Relaxed structures: Ba3SrSn2S8

In Ba3SrSn2S8, every Sn atom was replaced by Si, Hf or Pb. Each began in the structure of Ba3SrSn2S8, and the atoms and the lattice relaxed within its symmetry.

Ba3SrSn2S8 (C2), relaxed in r2SCAN (our DFT code):
{"group": "C2", "cell": {"a": 10.735, "b": 7.657, "c": 10.164, "beta": 91.25}, "sites": [["Ba", "2b", 0, 0.9946, 0.5], ["Ba", "4c", 0.1857, 0.4633, 0.2463], ["S", "4c", 0.0703, 0.2458, 0.7527], ["S", "4c", 0.0705, 0.8261, 0.2374], ["S", "4c", 0.2228, 0.6497, 0.5587], ["S", "4c", 0.2318, 0.6529, 0.9439], ["Sn", "4c", 0.2278, 0.4696, 0.753], ["Sr", "2a", 0, 0.0271, 0]]}

Ba3SrSn2S8 (C2), relaxed in MS0 (VASP):
{"group": "C2", "cell": {"a": 10.815, "b": 7.664, "c": 10.203, "beta": 91.14}, "sites": [["Ba", "2b", 0, 0.996, 0.5], ["Ba", "4c", 0.184, 0.4626, 0.2463], ["S", "4c", 0.0704, 0.8258, 0.238], ["S", "4c", 0.0718, 0.2463, 0.7528], ["S", "4c", 0.2252, 0.65, 0.5599], ["S", "4c", 0.2338, 0.6527, 0.9431], ["Sn", "4c", 0.2292, 0.4691, 0.753], ["Sr", "2a", 0, 0.0275, 0]]}

Ba3SrSn2S8 (C2), relaxed in r2SCAN+SOC (our DFT code):
{"group": "C2", "cell": {"a": 10.734, "b": 7.656, "c": 10.164, "beta": 91.24}, "sites": [["Ba", "2b", 0, 0.9946, 0.5], ["Ba", "4c", 0.1857, 0.4633, 0.2463], ["S", "4c", 0.0703, 0.2458, 0.7527], ["S", "4c", 0.0704, 0.8261, 0.2374], ["S", "4c", 0.2228, 0.6497, 0.5588], ["S", "4c", 0.2318, 0.6529, 0.9439], ["Sn", "4c", 0.2278, 0.4696, 0.753], ["Sr", "2a", 0, 0.0271, 0]]}

Ba3SrSn2S8 (C2), relaxed in rev-vdW-DF2 (CP2K):
{"group": "C2", "cell": {"a": 10.704, "b": 7.683, "c": 10.215, "beta": 91.19}, "sites": [["Ba", "2b", 0, 0.9932, 0.5], ["Ba", "4c", 0.1838, 0.463, 0.2463], ["S", "4c", 0.0681, 0.2381, 0.7534], ["S", "4c", 0.0693, 0.8273, 0.2366], ["S", "4c", 0.2201, 0.6529, 0.5559], ["S", "4c", 0.2287, 0.6568, 0.9466], ["Sn", "4c", 0.2239, 0.4713, 0.7533], ["Sr", "2a", 0, 0.0243, 0]]}

Ba3SrSi2S8 (C2), relaxed in PBEsol (our DFT code):
{"group": "C2", "cell": {"a": 10.333, "b": 7.388, "c": 9.778, "beta": 91.14}, "sites": [["Ba", "2b", 0, 0.0049, 0.5], ["Ba", "4c", 0.1804, 0.4603, 0.2471], ["S", "4c", 0.0851, 0.8407, 0.2382], ["S", "4c", 0.086, 0.2577, 0.7536], ["S", "4c", 0.2137, 0.6317, 0.573], ["S", "4c", 0.2196, 0.6371, 0.9315], ["Si", "4c", 0.2293, 0.4703, 0.7545], ["Sr", "2a", 0, 0.036, 0]]}

Ba3SrSi2S8 (C2), relaxed in r2SCAN+SOC (our DFT code):
{"group": "C2", "cell": {"a": 10.481, "b": 7.484, "c": 9.917, "beta": 91.21}, "sites": [["Ba", "2b", 0, 0.0049, 0.5], ["Ba", "4c", 0.1787, 0.4611, 0.2465], ["S", "4c", 0.0877, 0.8432, 0.2385], ["S", "4c", 0.0878, 0.2605, 0.7543], ["S", "4c", 0.2132, 0.6291, 0.5762], ["S", "4c", 0.2198, 0.6342, 0.929], ["Si", "4c", 0.2292, 0.47, 0.7547], ["Sr", "2a", 0, 0.035, 0]]}

Ba3SrSi2S8 (C2), relaxed in HSE06 (our DFT code):
{"group": "C2", "cell": {"a": 10.522, "b": 7.475, "c": 9.915, "beta": 91.15}, "sites": [["Ba", "2b", 0, 0.0072, 0.5], ["Ba", "4c", 0.1782, 0.4607, 0.2458], ["S", "4c", 0.0867, 0.8424, 0.2388], ["S", "4c", 0.0892, 0.2614, 0.7542], ["S", "4c", 0.2165, 0.6294, 0.5773], ["S", "4c", 0.223, 0.6336, 0.9289], ["Si", "4c", 0.2311, 0.4693, 0.7548], ["Sr", "2a", 0, 0.0356, 0]]}

Ba3SrSi2S8 (C2), relaxed in HISS (our DFT code):
{"group": "C2", "cell": {"a": 10.485, "b": 7.455, "c": 9.868, "beta": 91.21}, "sites": [["Ba", "2b", 0, 0.0064, 0.5], ["Ba", "4c", 0.1783, 0.4611, 0.2461], ["S", "4c", 0.0882, 0.8433, 0.2386], ["S", "4c", 0.0889, 0.2615, 0.7541], ["S", "4c", 0.2152, 0.6288, 0.5771], ["S", "4c", 0.2217, 0.6332, 0.9286], ["Si", "4c", 0.2299, 0.4693, 0.7547], ["Sr", "2a", 0, 0.0358, 0]]}

Ba3SrSi2S8 (C2), relaxed in rev-vdW-DF2 (CP2K):
{"group": "C2", "cell": {"a": 10.459, "b": 7.495, "c": 9.922, "beta": 91.15}, "sites": [["Ba", "2b", 0, 0.0053, 0.5], ["Ba", "4c", 0.176, 0.4602, 0.2468], ["S", "4c", 0.0871, 0.2555, 0.7549], ["S", "4c", 0.0882, 0.8451, 0.2374], ["S", "4c", 0.2091, 0.6301, 0.5747], ["S", "4c", 0.2154, 0.6365, 0.9305], ["Si", "4c", 0.2265, 0.471, 0.7553], ["Sr", "2a", 0, 0.0346, 0]]}

Ba3SrHf2S8 (C2), relaxed in PBEsol (our DFT code):
{"group": "C2", "cell": {"a": 10.95, "b": 7.673, "c": 9.679, "beta": 91.57}, "sites": [["Ba", "2b", 0, 0.0037, 0.5], ["Ba", "4c", 0.1822, 0.4601, 0.2473], ["Hf", "4c", 0.2268, 0.4621, 0.754], ["S", "4c", 0.0641, 0.2506, 0.7526], ["S", "4c", 0.0783, 0.8256, 0.2373], ["S", "4c", 0.2281, 0.6482, 0.5572], ["S", "4c", 0.2366, 0.6517, 0.9465], ["Sr", "2a", 0, 0.0363, 0]]}

Ba3SrHf2S8 (C2), relaxed in r2SCAN+SOC (our DFT code):
{"group": "C2", "cell": {"a": 11.055, "b": 7.778, "c": 9.883, "beta": 91.61}, "sites": [["Ba", "2b", 0, 0.0027, 0.5], ["Ba", "4c", 0.1819, 0.4611, 0.2467], ["Hf", "4c", 0.2269, 0.4631, 0.7537], ["S", "4c", 0.0664, 0.252, 0.7533], ["S", "4c", 0.0795, 0.8276, 0.2374], ["S", "4c", 0.2266, 0.6462, 0.5599], ["S", "4c", 0.236, 0.6489, 0.9434], ["Sr", "2a", 0, 0.0357, 0]]}

Ba3SrHf2S8 (C2), relaxed in HSE06 (our DFT code):
{"group": "C2", "cell": {"a": 11.203, "b": 7.79, "c": 9.794, "beta": 91.46}, "sites": [["Ba", "2b", 0, 0.0085, 0.5], ["Ba", "4c", 0.1798, 0.4594, 0.2471], ["Hf", "4c", 0.229, 0.461, 0.7543], ["S", "4c", 0.0664, 0.2553, 0.7534], ["S", "4c", 0.0794, 0.826, 0.2379], ["S", "4c", 0.2313, 0.645, 0.5597], ["S", "4c", 0.2402, 0.6484, 0.9446], ["Sr", "2a", 0, 0.0376, 0]]}

Ba3SrHf2S8 (C2), relaxed in HISS (our DFT code):
{"group": "C2", "cell": {"a": 11.143, "b": 7.769, "c": 9.788, "beta": 91.51}, "sites": [["Ba", "2b", 0, 0.0065, 0.5], ["Ba", "4c", 0.1805, 0.4603, 0.247], ["Hf", "4c", 0.228, 0.4616, 0.754], ["S", "4c", 0.0663, 0.2543, 0.7532], ["S", "4c", 0.0799, 0.8266, 0.2377], ["S", "4c", 0.2301, 0.6454, 0.5595], ["S", "4c", 0.2392, 0.6484, 0.9443], ["Sr", "2a", 0, 0.0368, 0]]}

Ba3SrHf2S8 (C2), relaxed in rev-vdW-DF2 (CP2K):
{"group": "C2", "cell": {"a": 10.955, "b": 7.771, "c": 9.928, "beta": 91.58}, "sites": [["Ba", "2b", 0, 0, 0.5], ["Ba", "4c", 0.1809, 0.4613, 0.2467], ["Hf", "4c", 0.2248, 0.465, 0.7542], ["S", "4c", 0.0669, 0.2467, 0.7541], ["S", "4c", 0.079, 0.8296, 0.2363], ["S", "4c", 0.2222, 0.6478, 0.5592], ["S", "4c", 0.2319, 0.6511, 0.9444], ["Sr", "2a", 0, 0.0334, 0]]}

Ba3SrPb2S8 (C2), relaxed in PBEsol (our DFT code):
{"group": "C2", "cell": {"a": 10.526, "b": 7.525, "c": 10.206, "beta": 90.93}, "sites": [["Ba", "2b", 0, 0.9881, 0.5], ["Ba", "4c", 0.1886, 0.464, 0.2467], ["Pb", "4c", 0.222, 0.4735, 0.7524], ["S", "4c", 0.0615, 0.8214, 0.2378], ["S", "4c", 0.0624, 0.2275, 0.753], ["S", "4c", 0.2254, 0.6635, 0.5499], ["S", "4c", 0.2328, 0.6659, 0.9521], ["Sr", "2a", 0, 0.0167, 0]]}

Ba3SrPb2S8 (C2), relaxed in MS0 (VASP):
{"group": "C2", "cell": {"a": 10.836, "b": 7.674, "c": 10.332, "beta": 91.1}, "sites": [["Ba", "2b", 0, 0.9899, 0.5], ["Ba", "4c", 0.1855, 0.4638, 0.2461], ["Pb", "4c", 0.2255, 0.4712, 0.7522], ["S", "4c", 0.0649, 0.8221, 0.2379], ["S", "4c", 0.0662, 0.2359, 0.7526], ["S", "4c", 0.2274, 0.6591, 0.5539], ["S", "4c", 0.2363, 0.6607, 0.948], ["Sr", "2a", 0, 0.0208, 0]]}

Ba3SrPb2S8 (C2), relaxed in r2SCAN+SOC (our DFT code):
{"group": "C2", "cell": {"a": 10.749, "b": 7.663, "c": 10.297, "beta": 91.12}, "sites": [["Ba", "2b", 0, 0.9893, 0.5], ["Ba", "4c", 0.1872, 0.4643, 0.2463], ["Pb", "4c", 0.2244, 0.4718, 0.7525], ["S", "4c", 0.0645, 0.8224, 0.2373], ["S", "4c", 0.0649, 0.2353, 0.7529], ["S", "4c", 0.2252, 0.6588, 0.553], ["S", "4c", 0.2343, 0.6608, 0.9491], ["Sr", "2a", 0, 0.0204, 0]]}

Ba3SrPb2S8 (C2), relaxed in HSE06 (our DFT code):
{"group": "C2", "cell": {"a": 10.835, "b": 7.66, "c": 10.253, "beta": 91.15}, "sites": [["Ba", "2b", 0, 0.9915, 0.5], ["Ba", "4c", 0.1859, 0.4639, 0.2458], ["Pb", "4c", 0.2263, 0.4701, 0.7525], ["S", "4c", 0.0655, 0.822, 0.2377], ["S", "4c", 0.0665, 0.2378, 0.7526], ["S", "4c", 0.2282, 0.6581, 0.5546], ["S", "4c", 0.2376, 0.6593, 0.9482], ["Sr", "2a", 0, 0.0224, 0]]}

Ba3SrPb2S8 (C2), relaxed in HISS (our DFT code):
{"group": "C2", "cell": {"a": 10.779, "b": 7.641, "c": 10.2, "beta": 91.18}, "sites": [["Ba", "2b", 0, 0.9915, 0.5], ["Ba", "4c", 0.1862, 0.4641, 0.246], ["Pb", "4c", 0.2259, 0.4701, 0.7525], ["S", "4c", 0.0668, 0.823, 0.2375], ["S", "4c", 0.0669, 0.2395, 0.7524], ["S", "4c", 0.2268, 0.6564, 0.5549], ["S", "4c", 0.2362, 0.6579, 0.9475], ["Sr", "2a", 0, 0.023, 0]]}

Ba3SrPb2S8 (C2), relaxed in rev-vdW-DF2 (CP2K):
{"group": "C2", "cell": {"a": 10.731, "b": 7.697, "c": 10.366, "beta": 91.07}, "sites": [["Ba", "2b", 0, 0.9876, 0.5], ["Ba", "4c", 0.1856, 0.4643, 0.2462], ["Pb", "4c", 0.2196, 0.4734, 0.7527], ["S", "4c", 0.0616, 0.2258, 0.7537], ["S", "4c", 0.0629, 0.8235, 0.2366], ["S", "4c", 0.2234, 0.663, 0.5493], ["S", "4c", 0.2318, 0.6659, 0.9526], ["Sr", "2a", 0, 0.0169, 0]]}

Ba3SrPb2S8 (C2), held on the lattice of Ba3SrSn2S8, relaxed in r2SCAN (our DFT code):
{"group": "C2", "cell": {"a": 10.736, "b": 7.657, "c": 10.164, "beta": 91.24}, "sites": [["Ba", "2b", 0, 0.9891, 0.5], ["Ba", "4c", 0.188, 0.4642, 0.2467], ["Pb", "4c", 0.224, 0.4711, 0.752], ["S", "4c", 0.0631, 0.2361, 0.7522], ["S", "4c", 0.0645, 0.8208, 0.2366], ["S", "4c", 0.2246, 0.6587, 0.5501], ["S", "4c", 0.2337, 0.6612, 0.9507], ["Sr", "2a", 0, 0.023, 0]]}

Ba3SrPb2S8 (C2), held on the lattice of Ba3SrSn2S8, relaxed in PBEsol (our DFT code):
{"group": "C2", "cell": {"a": 10.535, "b": 7.535, "c": 10.046, "beta": 91.11}, "sites": [["Ba", "2b", 0, 0.9886, 0.5], ["Ba", "4c", 0.189, 0.4638, 0.2471], ["Pb", "4c", 0.2224, 0.4725, 0.7518], ["S", "4c", 0.0612, 0.2299, 0.7522], ["S", "4c", 0.0619, 0.8194, 0.2369], ["S", "4c", 0.225, 0.6626, 0.5469], ["S", "4c", 0.2324, 0.6654, 0.9535], ["Sr", "2a", 0, 0.0207, 0]]}

Ba3SrPb2S8 (C2), held on the lattice of Ba3SrSn2S8, relaxed in r2SCAN+SOC (our DFT code):
{"group": "C2", "cell": {"a": 10.734, "b": 7.656, "c": 10.165, "beta": 91.24}, "sites": [["Ba", "2b", 0, 0.9896, 0.5], ["Ba", "4c", 0.1877, 0.4641, 0.2467], ["Pb", "4c", 0.2243, 0.4711, 0.752], ["S", "4c", 0.0636, 0.2365, 0.7523], ["S", "4c", 0.0646, 0.8211, 0.2366], ["S", "4c", 0.2245, 0.6583, 0.5505], ["S", "4c", 0.2336, 0.6607, 0.9504], ["Sr", "2a", 0, 0.0231, 0]]}

Ba3SrPb2S8 (C2), held on the lattice of Ba3SrSn2S8, relaxed in HSE06 (our DFT code):
{"group": "C2", "cell": {"a": 10.802, "b": 7.647, "c": 10.138, "beta": 91.2}, "sites": [["Ba", "2b", 0, 0.9913, 0.5], ["Ba", "4c", 0.1866, 0.4639, 0.2465], ["Pb", "4c", 0.2258, 0.4698, 0.7522], ["S", "4c", 0.0651, 0.2384, 0.7521], ["S", "4c", 0.0656, 0.8211, 0.2371], ["S", "4c", 0.2271, 0.6576, 0.5522], ["S", "4c", 0.2365, 0.6596, 0.9494], ["Sr", "2a", 0, 0.0243, 0]]}

Ba3SrPb2S8 (C2), held on the lattice of Ba3SrSn2S8, relaxed in HISS (our DFT code):
{"group": "C2", "cell": {"a": 10.749, "b": 7.626, "c": 10.092, "beta": 91.25}, "sites": [["Ba", "2b", 0, 0.9914, 0.5], ["Ba", "4c", 0.1868, 0.464, 0.2465], ["Pb", "4c", 0.2255, 0.4698, 0.7522], ["S", "4c", 0.0655, 0.24, 0.752], ["S", "4c", 0.0669, 0.822, 0.237], ["S", "4c", 0.2258, 0.6561, 0.5527], ["S", "4c", 0.2352, 0.6582, 0.9487], ["Sr", "2a", 0, 0.0248, 0]]}

Ba3SrPb2S8 (C2), held on the lattice of Ba3SrSn2S8, relaxed in rev-vdW-DF2 (CP2K):
{"group": "C2", "cell": {"a": 10.705, "b": 7.683, "c": 10.216, "beta": 91.19}, "sites": [["Ba", "2b", 0, 0.9878, 0.5], ["Ba", "4c", 0.1862, 0.4639, 0.2466], ["Pb", "4c", 0.2195, 0.4729, 0.7522], ["S", "4c", 0.0603, 0.2273, 0.7531], ["S", "4c", 0.063, 0.8217, 0.2358], ["S", "4c", 0.2225, 0.6627, 0.5466], ["S", "4c", 0.2307, 0.6659, 0.954], ["Sr", "2a", 0, 0.0198, 0]]}
